Relaxed structures: LuH2

One point defect at a time was put into LuH2: H vacancy; Lu vacancy; C interstitial. The perfect cell has 24 atoms. Its lattice was held, and the atoms relaxed.

LuH2 (Fm-3m), relaxed in optB88-vdW (CP2K):
{"group": "Fm-3m", "cell": {"a": 4.99}, "sites": [["H", "8c", 0.25, 0.25, 0.25], ["Lu", "4a", 0, 0, 0]]}

A neutral Lu vacancy in LuH2 (Fm-3m), 24-atom cell, relaxed in optB88-vdW (CP2K):
{"group": "Fm-3m", "cell": {"a": 9.98}, "sites": [["H", "32f", 0.1227, 0.1227, 0.3773], ["H", "32f", 0.1343, 0.1343, 0.1343], ["Lu", "4b", 0, 0, 0.5], ["Lu", "24d", 0, 0.25, 0.25]]}

A neutral C interstitial in LuH2 (Fm-3m), 24-atom cell, relaxed in optB88-vdW (CP2K):
{"group": "Fm-3m", "cell": {"a": 9.98}, "sites": [["C", "4b", 0, 0, 0.5], ["H", "32f", 0.1231, 0.1231, 0.1231], ["H", "32f", 0.1343, 0.1343, 0.3657], ["Lu", "8c", 0.25, 0.25, 0.25], ["Lu", "24e", 0, 0, 0.2629]]}
